Relaxed structures: HfN

In HfN, every Hf atom was replaced by Sc, Ti, Nb or In. Each began in the structure of HfN, and the atoms and the lattice relaxed within its symmetry.

HfN (Fm-3m), relaxed in PW91 (ABINIT):
{"group": "Fm-3m", "cell": {"a": 4.544}, "sites": [["Hf", "4b", 0, 0, 0.5], ["N", "4a", 0, 0, 0]]}

NbN (Fm-3m), unstable to distortion according to a learned potential, relaxed in PW91 (ABINIT):
{"group": "Fm-3m", "cell": {"a": 4.427}, "sites": [["N", "4a", 0, 0, 0], ["Nb", "4b", 0, 0, 0.5]]}

InN (Fm-3m), held on the lattice of HfN, relaxed in PW91 (ABINIT):
{"group": "Fm-3m", "cell": {"a": 4.544}, "sites": [["In", "4b", 0, 0, 0.5], ["N", "4a", 0, 0, 0]]}
